Hg6S3Se2Te (P3m1)

This crystal was derived from Cd6S3Se2Te (P3m1; itself made from CdSe by substitution) by replacing Cd by Hg.

Structure relaxed by PBE in the program VASP. Relaxed separately: the machine-learned potential PET-MAD-S 1.6.

Computing times, on virtual CPUs of a shared server
Method | k-points | One run
PBE (VASP) | 7×7×1 | 2.9 min on 1 CPU
r2SCAN (VASP) | 7×7×1 | 4.2 min on 8 CPUs
HSE03 (VASP) | 4×4×1 | 9.1 min on 6 CPUs
PET-MAD-S 1.6 | n/a | under 1 s on 1 CPU
One run is the wall time to compute the 12-atom cell from scratch, at fixed geometry with those k-points, plus any analysis of its bands, orbitals and charges, which differs between methods.

The formation energy's elemental references include the S8 molecule.

{"space_group": "P3m1 (No. 156)", "abc_angstrom": [4.381, 4.381, 21.567], "angles": [90, 90, 120], "sites": [["S", "1b", 0.3333, 0.6667, 0.8762], ["S", "1b", 0.3333, 0.6667, 0.5494], ["S", "1a", 0, 0, 0.0334], ["Se", "1a", 0, 0, 0.7142], ["Se", "1b", 0.3333, 0.6667, 0.1982], ["Hg", "1a", 0, 0, 0.8405], ["Hg", "1b", 0.3333, 0.6667, 0.6705], ["Hg", "1a", 0, 0, 0.5131], ["Hg", "1b", 0.3333, 0.6667, 0.3226], ["Hg", "1a", 0, 0, 0.1538], ["Hg", "1b", 0.3333, 0.6667, 0.9972], ["Te", "1a", 0, 0, 0.3793]]}

At 0 K, PET-MAD-S 1.6 finds no imaginary vibration in a supercell of 48 atoms.

Property | PBE | PET-MAD-S 1.6
Formation energy (eV/atom) | −0.133 | −0.213
Volume per atom (Å³) | 29.87 | 28.80
Bulk modulus (GPa) | n/a | 48

It has no band gap in PBE. In GPAW, PBE gives a formation energy of −0.187 eV/atom.